Relaxed structures: SnSi3

Films of SnSi3 with (11-20) faces were cut to different thicknesses. Hydrogen caps every broken bond. The in-plane lattice was held at the bulk's, and all atoms relaxed.

The (11-20) surface of SnSi3 (P3m1), 4.1 Å film, hydrogen-capped, relaxed in PBE (VASP):
16
Lattice="6.7315 0 0 0 7.0182 0 0 0 17.8137" pbc="T T F"
H 6.71 2.574 6.431
H 3.246 6.419 6.732
H 6.591 6.669 6.679
H 3.58 2.932 6.761
Sn 0.43 3.48 7.833
Si 6.161 5.859 7.869
Si 3.029 3.567 8.007
Si 3.801 5.802 7.985
Si 3.029 0.058 9.807
Si 3.801 2.293 9.828
Si 6.161 2.35 9.945
Sn 0.43 6.989 9.98
H 3.246 2.909 11.082
H 6.591 3.159 11.134
H 3.58 6.441 11.053
H 6.71 6.083 11.383

The (11-20) surface of SnSi3 (P3m1), 6.1 Å film, hydrogen-capped, relaxed in PBE (VASP):
20
Lattice="6.7315 0 0 0 7.0182 0 0 0 19.8406" pbc="T T F"
H 0.031 2.548 6.4
H 6.531 6.678 6.603
H 3.618 2.944 6.807
H 3.198 6.413 6.803
Sn 0.442 3.489 7.796
Si 6.156 5.863 7.808
Si 3.799 5.809 8.043
Si 3.043 3.554 8.057
Si 3.05 0.03 9.92
Si 3.806 2.309 9.92
Si 6.182 2.371 9.92
Sn 0.421 6.995 9.92
Si 3.043 3.554 11.783
Si 3.799 5.809 11.798
Sn 0.442 3.489 12.045
Si 6.156 5.863 12.032
H 3.618 2.944 13.033
H 3.198 6.413 13.038
H 6.531 6.678 13.237
H 0.031 2.548 13.441

The (11-20) surface of SnSi3 (P3m1), 8.1 Å film, hydrogen-capped, relaxed in PBE (VASP):
24
Lattice="6.7315 0 0 0 7.0182 0 0 0 21.8675" pbc="T T F"
H 0.076 2.556 6.338
H 6.492 6.687 6.572
H 3.646 2.936 6.865
H 3.17 6.416 6.857
Sn 0.442 3.492 7.749
Si 6.152 5.859 7.778
Si 3.036 3.552 8.096
Si 3.801 5.805 8.08
Si 6.177 2.364 9.865
Sn 0.427 6.997 9.885
Si 3.061 0.016 9.972
Si 3.799 2.318 9.971
Si 3.061 3.525 11.895
Si 3.799 5.827 11.896
Sn 0.427 3.488 11.983
Si 6.177 5.874 12.003
Si 3.036 0.043 13.771
Si 3.801 2.296 13.788
Si 6.152 2.35 14.089
Sn 0.442 7.001 14.118
H 3.17 2.906 15.01
H 3.646 6.445 15.003
H 6.492 3.178 15.296
H 0.076 6.065 15.53
